Relaxed structures: HfAu5

One point defect at a time was put into HfAu5: Au vacancy (site 2 of 3); Au vacancy (site 3 of 3). The perfect cell has 36 atoms. Its lattice was held, and the atoms relaxed.

A neutral Au vacancy (site 2 of 3) in HfAu5 (C2/m), 36-atom cell, relaxed in r2SCAN:
35
Lattice="2.7784 5.9308 5.9463 2.7784 -5.9308 5.9463 9.2515 0 0.0996" pbc="T T T"
Au 0.92 -1.873 1.879
Au 5.365 0 1.943
Au 0.92 1.873 1.879
Au 3.648 -1.931 2.937
Au 3.648 1.931 2.937
Au 8.368 0 3.072
Au 1.951 -3.938 3.993
Au 6.548 -1.962 4.05
Au 1.918 0 4.046
Au 6.548 1.962 4.05
Au 1.951 3.938 3.993
Au 4.677 -4.009 5.038
Au 4.644 0 5.017
Au 4.677 4.009 5.038
Au 9.265 -2.016 5.067
Au 9.265 2.016 5.067
Hf 7.381 -3.977 6.016
Hf 7.404 0 6.001
Hf 7.381 3.977 6.016
Hf 12.027 -2.018 6.063
Hf 12.027 2.018 6.063
Au 5.524 -1.995 6.929
Au 5.524 1.995 6.929
Au 10.154 -3.99 7.019
Au 10.154 0 6.989
Au 10.154 3.99 7.019
Au 8.248 -1.993 7.954
Au 12.874 0 7.988
Au 8.248 1.993 7.954
Au 6.501 0 8.925
Au 11.113 -1.993 8.97
Au 11.113 1.993 8.97
Au 9.347 0 10.107
Au 12.082 0 10.993
Hf 5.577 0 11.864

A neutral Au vacancy (site 2 of 3) in HfAu5 (C2/m), 36-atom cell, relaxed in PBEsol:
35
Lattice="2.7689 5.9268 5.8206 2.7689 -5.9268 5.8206 9.1956 0 0.1088" pbc="T T T"
Au 0.926 -1.881 1.86
Au 5.37 0 1.941
Au 0.926 1.881 1.86
Au 3.643 -1.934 2.897
Au 3.643 1.934 2.897
Au 8.317 0 3.006
Au 1.929 -3.939 3.892
Au 1.9 0 3.944
Au 1.929 3.939 3.892
Au 6.506 -1.962 3.959
Au 6.506 1.962 3.959
Au 4.65 -4.004 4.927
Au 4.619 0 4.915
Au 4.65 4.004 4.927
Au 9.213 -2.01 4.967
Au 9.213 2.01 4.967
Hf 7.334 -3.986 5.892
Hf 11.962 -2.013 5.944
Hf 7.369 0 5.88
Hf 11.962 2.013 5.944
Hf 7.334 3.986 5.892
Au 5.502 -1.994 6.787
Au 5.502 1.994 6.787
Au 10.101 -3.983 6.869
Au 10.102 0 6.854
Au 10.101 3.983 6.869
Au 8.215 -1.993 7.802
Au 12.813 0 7.843
Au 8.215 1.993 7.802
Au 6.474 0 8.744
Au 11.058 -1.997 8.794
Au 11.058 1.997 8.794
Au 9.291 0 9.854
Au 12.01 0 10.768
Hf 5.56 0 11.618

A neutral Au vacancy (site 3 of 3) in HfAu5 (C2/m), 36-atom cell, relaxed in r2SCAN:
35
Lattice="2.7784 5.9308 5.9463 2.7784 -5.9308 5.9463 9.2515 0 0.0996" pbc="T T T"
Au 2.769 0 0.961
Au 5.408 0 2.02
Au 3.486 -1.783 3.144
Au 8.341 0 3.059
Au 3.486 1.783 3.144
Au 1.945 -3.962 4.004
Au 1.945 3.962 4.004
Au 6.558 -1.941 4.075
Au 6.558 1.941 4.075
Au 4.688 -3.947 4.978
Au 9.339 -1.938 4.989
Au 9.339 1.938 4.989
Au 4.688 3.947 4.978
Au 4.589 0 5.054
Hf 2.792 -2.016 5.945
Hf 2.792 2.016 5.945
Hf 7.436 -3.946 5.973
Hf 7.45 0 6.023
Hf 7.436 3.946 5.973
Au 10.225 0 6.869
Au 10.143 -3.989 6.991
Au 5.565 -2.016 6.973
Au 5.565 2.016 6.973
Au 10.143 3.989 6.991
Au 12.881 -3.981 7.989
Au 8.24 -2.04 7.952
Au 12.889 0 7.965
Au 8.24 2.04 7.952
Au 12.881 3.981 7.989
Au 6.51 0 8.934
Au 11.087 -1.991 8.966
Au 11.087 1.991 8.966
Au 9.361 0 9.976
Au 12.081 0 10.96
Hf 5.584 0 11.882

A neutral Au vacancy (site 3 of 3) in HfAu5 (C2/m), 36-atom cell, relaxed in PBEsol:
35
Lattice="2.7689 5.9268 5.8206 2.7689 -5.9268 5.8206 9.1956 0 0.1088" pbc="T T T"
Hf 0.02 0 0.004
Au 2.745 0 0.965
Au 10.058 -1.954 2.035
Au 5.407 0 1.983
Au 10.058 1.954 2.035
Au 3.561 -1.866 3.013
Au 8.3 0 3.002
Au 3.561 1.866 3.013
Au 1.923 -3.952 3.912
Au 1.923 3.952 3.912
Au 6.505 -1.948 3.973
Au 6.505 1.948 3.973
Au 4.651 -3.949 4.891
Au 9.272 -1.935 4.905
Au 4.551 0 4.915
Au 9.272 1.935 4.905
Au 4.651 3.949 4.891
Hf 2.772 -1.997 5.814
Hf 2.772 1.997 5.814
Hf 7.388 -3.941 5.865
Hf 7.394 0 5.885
Hf 7.388 3.941 5.865
Au 5.526 -1.999 6.817
Au 10.151 0 6.758
Au 5.526 1.999 6.817
Au 10.096 -3.972 6.856
Au 10.096 3.972 6.856
Au 8.216 -2.003 7.795
Au 12.819 0 7.823
Au 8.216 2.003 7.795
Au 11.041 -1.99 8.803
Au 6.461 0 8.756
Au 11.041 1.99 8.803
Au 9.3 0 9.766
Au 12.014 0 10.753
